Relaxed structures: MgLa2O4

In MgLa2O4, one Mg atom in 4 was replaced by Cu or Ga. All runs used one cell of 28 atoms, in which the atoms and the lattice relaxed.

MgLa2O4 (Cmce), relaxed in r2SCAN:
{"group": "Cmce", "cell": {"a": 5.51, "b": 12.471, "c": 5.6}, "sites": [["La", "8f", 0, 0.1374, 0.5109], ["Mg", "4a", 0, 0, 0], ["O", "8e", 0.25, 0.0139, 0.25], ["O", "8f", 0, 0.1776, 0.9442]]}

Cu substituting for Mg in MgLa2O4 (Cmce), 1 in 4, spin-polarized, relaxed in r2SCAN:
28
Lattice="2.7284 -6.3206 -0.002 5.4681 0.0069 5.572 -5.4638 -0.0013 5.5677" pbc="T T T"
Mg 0 0 0
O 1.359 -6.112 1.375
O 2.635 -2.405 2.427
La 0.024 -1.778 2.739
La 2.733 -4.633 2.849
Mg -2.732 -0.001 2.784
Cu 2.734 0.003 2.786
O -0.06 -4.097 3.097
O 4.081 -0.159 4.164
O -1.355 -0.141 4.176
O 1.399 -0.125 4.17
O -2.694 -4.097 5.237
O 2.722 -4.088 5.331
La -0.011 -4.57 5.498
La 5.462 -4.563 5.496
La -2.729 -1.752 5.641
La 2.744 -1.745 5.64
Mg 0.002 0.003 5.57
O 0.011 -2.227 5.807
O 5.426 -2.218 5.9
O -1.348 -6.156 6.974
O 1.333 -6.19 6.968
O 4.088 -6.174 6.962
O 2.792 -2.218 8.041
La 0 -1.682 8.289
La 2.708 -4.537 8.399
O 0.097 -3.91 8.711
O 1.374 -0.203 9.763

Cu substituting for Mg in MgLa2O4 (Cmce), 1 in 4, spin-polarized, relaxed in PBEsol:
28
Lattice="2.7101 -6.2566 -0.0004 5.4354 0.0072 5.5702 -5.43 -0.0039 5.5649" pbc="T T T"
Mg 0 0 0
O 1.345 -6.018 1.371
O 2.59 -2.394 2.397
La 0.036 -1.767 2.729
Mg -2.715 -0.002 2.782
Cu 2.718 0.004 2.785
La 2.711 -4.597 2.859
O -0.06 -4.053 3.132
O -1.339 -0.163 4.168
O 4.057 -0.163 4.159
O 1.399 -0.132 4.172
O -2.649 -4.052 5.209
O 2.703 -4.044 5.297
La -0.019 -4.521 5.49
La 5.42 -4.519 5.485
La -2.705 -1.734 5.65
La 2.734 -1.733 5.644
Mg 0.003 0.002 5.568
O 0.012 -2.209 5.837
O 5.365 -2.202 5.926
O -1.341 -6.09 6.976
O 1.316 -6.121 6.962
O 4.055 -6.09 6.967
O 2.776 -2.2 8.003
La 0.004 -1.656 8.275
La 2.68 -4.487 8.406
O 0.125 -3.859 8.738
O 1.37 -0.235 9.764

Cu substituting for Mg in MgLa2O4 (Cmce), 1 in 4, spin-polarized, relaxed in HSE06:
28
Lattice="2.7252 -6.2818 -0.0026 5.4665 0.0095 5.5871 -5.462 -0.0027 5.5827" pbc="T T T"
Mg 0 0 0
O 1.353 -6.051 1.375
O 2.615 -2.393 2.402
La 0.026 -1.769 2.736
Mg -2.731 -0.001 2.791
Cu 2.733 0.005 2.794
La 2.718 -4.607 2.865
O -0.059 -4.065 3.137
O -1.352 -0.159 4.184
O 4.084 -0.18 4.173
O 1.399 -0.138 4.182
O -2.683 -4.061 5.217
O 2.724 -4.051 5.305
La -0.018 -4.543 5.506
La 5.452 -4.533 5.504
Mg 0.002 0.003 5.585
La -2.723 -1.742 5.663
La 2.747 -1.732 5.661
O 0.006 -2.224 5.862
O 5.413 -2.214 5.95
O -1.354 -6.095 6.995
O 1.331 -6.137 6.985
O 4.081 -6.116 6.983
O 2.789 -2.21 8.03
La 0.012 -1.668 8.302
La 2.704 -4.506 8.432
O 0.115 -3.882 8.766
O 1.377 -0.224 9.792

Ga substituting for Mg in MgLa2O4 (Cmce), 1 in 4, relaxed in r2SCAN:
28
Lattice="2.7369 -6.3075 -0.0001 5.4743 0.0003 5.476 -5.4749 -0.0004 5.4766" pbc="T T T"
Mg 0 0 0
O 1.374 -6.304 1.367
O 4.131 -6.3 1.398
La 2.701 -4.526 2.738
O 0.007 -4.081 2.74
O 2.738 -2.163 2.734
La -0.031 -1.749 2.737
Mg -2.737 0 2.738
Ga 2.737 0 2.738
O 1.374 -6.306 4.109
O 4.131 -6.305 4.078
O 4.08 -0.008 4.078
La 0.001 -4.539 5.443
La -2.739 -1.769 5.445
La 5.475 -4.539 5.508
O -2.741 -4.098 5.479
O 2.734 -4.097 5.469
O 0.002 -2.211 5.484
O 5.477 -2.21 5.473
La 2.736 -1.769 5.51
Mg 0 0 5.476
O 1.362 -0.002 6.843
O -1.394 -0.003 6.874
La 2.768 -4.559 8.215
O -0.001 -4.145 8.218
O 2.729 -2.226 8.213
La 0.035 -1.782 8.214
O 1.362 -0.003 9.585

Ga substituting for Mg in MgLa2O4 (Cmce), 1 in 4, relaxed in HSE06:
28
Lattice="2.7294 -6.2906 -0.0001 5.4602 0.0007 5.4612 -5.4607 -0.0008 5.4617" pbc="T T T"
Mg 0 0 0
O 4.119 -6.285 1.394
O -1.359 -0.004 1.364
La 2.691 -4.514 2.731
O 0.019 -4.064 2.731
O 2.736 -2.163 2.728
La -0.033 -1.745 2.73
Mg -2.73 0 2.731
Ga 2.73 0 2.731
O 4.12 -6.289 4.068
O -1.359 -0.005 4.098
La 0 -4.527 5.427
O 2.724 -4.079 5.445
O 5.467 -2.211 5.449
La -2.732 -1.765 5.428
La 5.461 -4.526 5.495
O -2.738 -4.08 5.474
O 0.005 -2.212 5.478
La 2.729 -1.764 5.495
Mg 0 0 5.461
O 4.088 -6.286 6.825
O -1.391 -0.002 6.855
La 2.762 -4.545 8.192
O -0.007 -4.127 8.195
O 2.709 -2.227 8.192
La 0.037 -1.777 8.192
O -1.391 -0.006 9.528
O 4.088 -6.287 9.559
